Relaxed structures: Ta4V2C3

In Ta4V2C3, one Ta atom in 16 (site 3 of 4) was replaced by Mn, Nb or Hf. All runs used one cell of 36 atoms, in which the atoms and the lattice relaxed.

Ta4V2C3 (P3m1), relaxed in HSE06:
{"group": "P3m1", "cell": {"a": 3.037, "c": 14.337}, "sites": [["C", "1b", "1/3", "2/3", 0.0119], ["C", "1b", "1/3", "2/3", 0.3375], ["C", "1b", "1/3", "2/3", 0.6616], ["Ta", "1a", 0, 0, 0.2475], ["Ta", "1a", 0, 0, 0.5734], ["Ta", "1a", 0, 0, 0.9216], ["Ta", "1c", "2/3", "1/3", 0.75], ["V", "1c", "2/3", "1/3", 0.0855], ["V", "1c", "2/3", "1/3", 0.4111]]}

Mn substituting for Ta (site 3 of 4) in Ta4V2C3 (P3m1), 1 in 16, spin-polarized, relaxed in r2SCAN:
{"group": "P3m1", "cell": {"a": 6.076, "c": 14.338}, "sites": [["C", "1b", "1/3", "2/3", 0.0089], ["C", "1b", "1/3", "2/3", 0.3371], ["C", "1b", "1/3", "2/3", 0.6633], ["C", "3d", 0.3321, 0.1661, 0.6641], ["C", "3d", 0.3329, 0.1664, 0.0102], ["C", "3d", 0.3332, 0.1666, 0.3372], ["Mn", "1a", 0, 0, 0.7451], ["Ta", "1c", "2/3", "1/3", 0.2478], ["Ta", "1c", "2/3", "1/3", 0.5725], ["Ta", "1c", "2/3", "1/3", 0.9206], ["Ta", "3d", 0.1652, 0.3304, 0.9196], ["Ta", "3d", 0.1661, 0.3322, 0.5753], ["Ta", "3d", 0.1667, 0.3333, 0.2476], ["Ta", "3d", 0.501, 0.002, 0.7509], ["V", "1a", 0, 0, 0.0855], ["V", "1a", 0, 0, 0.4119], ["V", "3d", 0.0011, 0.5005, 0.0848], ["V", "3d", 0.5002, 0.0004, 0.4129]]}

Mn substituting for Ta (site 3 of 4) in Ta4V2C3 (P3m1), 1 in 16, spin-polarized, relaxed in PBEsol:
{"group": "P3m1", "cell": {"a": 6.04, "c": 14.248}, "sites": [["C", "1b", "1/3", "2/3", 0.0087], ["C", "1b", "1/3", "2/3", 0.3375], ["C", "1b", "1/3", "2/3", 0.6633], ["C", "3d", 0.3288, 0.1644, 0.6653], ["C", "3d", 0.3325, 0.1663, 0.0099], ["C", "3d", 0.3333, 0.1667, 0.3375], ["Mn", "1a", 0, 0, 0.74], ["Ta", "1c", "2/3", "1/3", 0.2478], ["Ta", "1c", "2/3", "1/3", 0.5748], ["Ta", "1c", "2/3", "1/3", 0.9214], ["Ta", "3d", 0.1655, 0.3311, 0.919], ["Ta", "3d", 0.1661, 0.3321, 0.5756], ["Ta", "3d", 0.1666, 0.3333, 0.2477], ["Ta", "3d", 0.5009, 0.0018, 0.7513], ["V", "1a", 0, 0, 0.0848], ["V", "1a", 0, 0, 0.4121], ["V", "3d", 0.0017, 0.5008, 0.0843], ["V", "3d", 0.5002, 0.0004, 0.4127]]}

Mn substituting for Ta (site 3 of 4) in Ta4V2C3 (P3m1), 1 in 16, spin-polarized, relaxed in HSE06 (doubtful):
{"group": "P3m1", "cell": {"a": 6.059, "c": 14.313}, "sites": [["C", "1b", "1/3", "2/3", 0.0107], ["C", "1b", "1/3", "2/3", 0.3378], ["C", "1b", "1/3", "2/3", 0.6626], ["C", "3d", 0.3332, 0.1666, 0.338], ["C", "3d", 0.3332, 0.1666, 0.0117], ["C", "3d", 0.3363, 0.1681, 0.662], ["Mn", "1a", 0, 0, 0.7483], ["Ta", "1c", "2/3", "1/3", 0.2479], ["Ta", "1c", "2/3", "1/3", 0.5707], ["Ta", "1c", "2/3", "1/3", 0.9202], ["Ta", "3d", 0.1654, 0.3307, 0.9205], ["Ta", "3d", 0.166, 0.332, 0.5749], ["Ta", "3d", 0.1666, 0.3333, 0.2476], ["Ta", "3d", 0.5007, 0.0014, 0.7499], ["V", "1a", 0, 0, 0.0858], ["V", "1a", 0, 0, 0.4111], ["V", "3d", 0.0003, 0.5002, 0.0849], ["V", "3d", 0.5002, 0.0005, 0.4123]]}

Nb substituting for Ta (site 3 of 4) in Ta4V2C3 (P3m1), 1 in 16, relaxed in r2SCAN:
{"group": "P3m1", "cell": {"a": 6.102, "c": 14.376}, "sites": [["C", "1b", "1/3", "2/3", 0.0108], ["C", "1b", "1/3", "2/3", 0.3367], ["C", "1b", "1/3", "2/3", 0.6621], ["C", "3d", 0.3333, 0.1667, 0.3367], ["C", "3d", 0.3335, 0.1668, 0.0108], ["C", "3d", 0.3346, 0.1673, 0.6617], ["Nb", "1a", 0, 0, 0.7505], ["Ta", "1c", "2/3", "1/3", 0.2476], ["Ta", "1c", "2/3", "1/3", 0.5731], ["Ta", "1c", "2/3", "1/3", 0.9212], ["Ta", "3d", 0.1666, 0.3332, 0.5738], ["Ta", "3d", 0.1667, 0.3333, 0.2477], ["Ta", "3d", 0.1668, 0.3336, 0.9216], ["Ta", "3d", 0.5001, 0.0003, 0.7505], ["V", "1a", 0, 0, 0.0858], ["V", "1a", 0, 0, 0.4117], ["V", "3d", 0, 0.5, 0.4117], ["V", "3d", 0.5001, 0.0002, 0.0858]]}

Nb substituting for Ta (site 3 of 4) in Ta4V2C3 (P3m1), 1 in 16, relaxed in PBEsol:
{"group": "P3m1", "cell": {"a": 6.07, "c": 14.306}, "sites": [["C", "1b", "1/3", "2/3", 0.011], ["C", "1b", "1/3", "2/3", 0.3367], ["C", "1b", "1/3", "2/3", 0.662], ["C", "3d", 0.3333, 0.1667, 0.3368], ["C", "3d", 0.3335, 0.1668, 0.011], ["C", "3d", 0.3343, 0.1672, 0.6617], ["Nb", "1a", 0, 0, 0.75], ["Ta", "1c", "2/3", "1/3", 0.2478], ["Ta", "1c", "2/3", "1/3", 0.5731], ["Ta", "1c", "2/3", "1/3", 0.9216], ["Ta", "3d", 0.1666, 0.3332, 0.5737], ["Ta", "3d", 0.1667, 0.3333, 0.2478], ["Ta", "3d", 0.1668, 0.3335, 0.922], ["Ta", "3d", 0.5001, 0.0003, 0.7503], ["V", "1a", 0, 0, 0.0856], ["V", "1a", 0, 0, 0.4114], ["V", "3d", 0, 0.5, 0.4113], ["V", "3d", 0.5001, 0.0002, 0.0857]]}

Nb substituting for Ta (site 3 of 4) in Ta4V2C3 (P3m1), 1 in 16, relaxed in HSE06:
{"group": "P3m1", "cell": {"a": 6.075, "c": 14.339}, "sites": [["C", "1b", "1/3", "2/3", 0.0119], ["C", "1b", "1/3", "2/3", 0.3375], ["C", "1b", "1/3", "2/3", 0.6616], ["C", "3d", 0.3333, 0.1667, 0.3375], ["C", "3d", 0.3335, 0.1668, 0.0119], ["C", "3d", 0.3341, 0.1671, 0.6614], ["Nb", "1a", 0, 0, 0.7495], ["Ta", "1c", "2/3", "1/3", 0.2476], ["Ta", "1c", "2/3", "1/3", 0.573], ["Ta", "1c", "2/3", "1/3", 0.9215], ["Ta", "3d", 0.1666, 0.3332, 0.5735], ["Ta", "3d", 0.1667, 0.3333, 0.2476], ["Ta", "3d", 0.1667, 0.3335, 0.9218], ["Ta", "3d", 0.5001, 0.0003, 0.7499], ["V", "1a", 0, 0, 0.0855], ["V", "1a", 0, 0, 0.4111], ["V", "3d", 0, 0.5, 0.4111], ["V", "3d", 0.5001, 0.0001, 0.0856]]}

Hf substituting for Ta (site 3 of 4) in Ta4V2C3 (P3m1), 1 in 16, relaxed in r2SCAN:
{"group": "P3m1", "cell": {"a": 6.111, "c": 14.413}, "sites": [["C", "1b", "1/3", "2/3", 0.0119], ["C", "1b", "1/3", "2/3", 0.3364], ["C", "1b", "1/3", "2/3", 0.6615], ["C", "3d", 0.3333, 0.1666, 0.3365], ["C", "3d", 0.3339, 0.1669, 0.0114], ["C", "3d", 0.3371, 0.1686, 0.6604], ["Hf", "1a", 0, 0, 0.7534], ["Ta", "1c", "2/3", "1/3", 0.2478], ["Ta", "1c", "2/3", "1/3", 0.572], ["Ta", "1c", "2/3", "1/3", 0.9201], ["Ta", "3d", 0.0005, 0.5003, 0.7498], ["Ta", "3d", 0.1665, 0.3331, 0.5734], ["Ta", "3d", 0.1667, 0.3333, 0.2477], ["Ta", "3d", 0.1673, 0.3345, 0.9232], ["V", "1a", 0, 0, 0.0865], ["V", "1a", 0, 0, 0.4112], ["V", "3d", 0.0002, 0.5001, 0.4112], ["V", "3d", 0.5007, 0.0013, 0.0862]]}

Hf substituting for Ta (site 3 of 4) in Ta4V2C3 (P3m1), 1 in 16, relaxed in PBEsol:
{"group": "P3m1", "cell": {"a": 6.078, "c": 14.341}, "sites": [["C", "1b", "1/3", "2/3", 0.0124], ["C", "1b", "1/3", "2/3", 0.3364], ["C", "1b", "1/3", "2/3", 0.6614], ["C", "3d", 0.3333, 0.1666, 0.3365], ["C", "3d", 0.3338, 0.1669, 0.0115], ["C", "3d", 0.3369, 0.1685, 0.6605], ["Hf", "1a", 0, 0, 0.7535], ["Ta", "1c", "2/3", "1/3", 0.2479], ["Ta", "1c", "2/3", "1/3", 0.5719], ["Ta", "1c", "2/3", "1/3", 0.9205], ["Ta", "3d", 0.0006, 0.5003, 0.7496], ["Ta", "3d", 0.1665, 0.3329, 0.5732], ["Ta", "3d", 0.1667, 0.3333, 0.2478], ["Ta", "3d", 0.1675, 0.335, 0.9236], ["V", "1a", 0, 0, 0.0862], ["V", "1a", 0, 0, 0.4109], ["V", "3d", 0.0002, 0.5001, 0.4109], ["V", "3d", 0.5008, 0.0015, 0.0861]]}

Hf substituting for Ta (site 3 of 4) in Ta4V2C3 (P3m1), 1 in 16, relaxed in HSE06:
{"group": "P3m1", "cell": {"a": 6.086, "c": 14.376}, "sites": [["C", "1b", "1/3", "2/3", 0.0131], ["C", "1b", "1/3", "2/3", 0.3372], ["C", "1b", "1/3", "2/3", 0.661], ["C", "3d", 0.3333, 0.1666, 0.3373], ["C", "3d", 0.3338, 0.1669, 0.0126], ["C", "3d", 0.3372, 0.1686, 0.6599], ["Hf", "1a", 0, 0, 0.753], ["Ta", "1c", "2/3", "1/3", 0.2477], ["Ta", "1c", "2/3", "1/3", 0.5715], ["Ta", "1c", "2/3", "1/3", 0.9202], ["Ta", "3d", 0.0005, 0.5003, 0.7492], ["Ta", "3d", 0.1666, 0.3332, 0.573], ["Ta", "3d", 0.1666, 0.3333, 0.2476], ["Ta", "3d", 0.1673, 0.3345, 0.9234], ["V", "1a", 0, 0, 0.0863], ["V", "1a", 0, 0, 0.4107], ["V", "3d", 0.0001, 0.5001, 0.4107], ["V", "3d", 0.5007, 0.0013, 0.086]]}
